Relaxed structures: ThSbSe

One point defect at a time was put into ThSbSe: Sb vacancy; Se vacancy. The perfect cell has 24 atoms. Its lattice was held, and the atoms relaxed.

ThSbSe (P4/nmm), relaxed in PBEsol:
{"group": "P4/nmm", "origin": 2, "cell": {"a": 4.231, "c": 8.647}, "sites": [["Sb", "2a", 0.25, 0.75, 0], ["Se", "2c", 0.25, 0.25, 0.6363], ["Th", "2c", 0.25, 0.25, 0.2905]]}

A neutral Sb vacancy in ThSbSe (P4/nmm), 24-atom cell, relaxed in r2SCAN:
{"group": "I-4m2", "cell": {"a": 8.578, "c": 17.576}, "sites": [["Sb", "2b", 0, 0, 0.5], ["Sb", "4f", 0, 0.5, 0.0001], ["Sb", "8g", 0.2334, 0.2334, 0], ["Se", "8i", 0, 0.2464, 0.1838], ["Se", "8i", 0, 0.2487, 0.6838], ["Th", "8i", 0, 0.2505, 0.3594], ["Th", "8i", 0, 0.2548, 0.8566]]}

A neutral Sb vacancy in ThSbSe (P4/nmm), 24-atom cell, relaxed in PBEsol:
{"group": "I-4m2", "cell": {"a": 8.462, "c": 17.295}, "sites": [["Sb", "2b", 0, 0, 0.5], ["Sb", "4f", 0, 0.5, 0.0001], ["Sb", "8g", 0.2346, 0.2346, 0], ["Se", "8i", 0, 0.2464, 0.1814], ["Se", "8i", 0, 0.248, 0.6816], ["Th", "8i", 0, 0.2506, 0.3566], ["Th", "8i", 0, 0.2546, 0.8545]]}

A neutral Se vacancy in ThSbSe (P4/nmm), 24-atom cell, relaxed in r2SCAN:
{"group": "I4mm", "cell": {"a": 8.578, "c": 17.576}, "sites": [["Sb", "8d", 0, 0.2493, 0.2526], ["Sb", "8d", 0, 0.2497, 0.7486], ["Se", "2a", 0, 0, 0.9368], ["Se", "4b", 0, 0.5, 0.4346], ["Se", "8c", 0.2482, 0.2482, 0.5651], ["Th", "2a", 0, 0, 0.1089], ["Th", "2a", 0, 0, 0.6035], ["Th", "4b", 0, 0.5, 0.1072], ["Th", "8c", 0.2457, 0.2457, 0.8926]]}

A neutral Se vacancy in ThSbSe (P4/nmm), 24-atom cell, relaxed in PBEsol:
{"group": "I4mm", "cell": {"a": 8.462, "c": 17.295}, "sites": [["Sb", "8d", 0, 0.2493, 0.2526], ["Sb", "8d", 0, 0.2498, 0.7484], ["Se", "2a", 0, 0, 0.9337], ["Se", "4b", 0, 0.5, 0.432], ["Se", "8c", 0.2492, 0.2492, 0.5679], ["Th", "2a", 0, 0, 0.1056], ["Th", "2a", 0, 0, 0.5997], ["Th", "4b", 0, 0.5, 0.1044], ["Th", "8c", 0.2455, 0.2455, 0.8951]]}
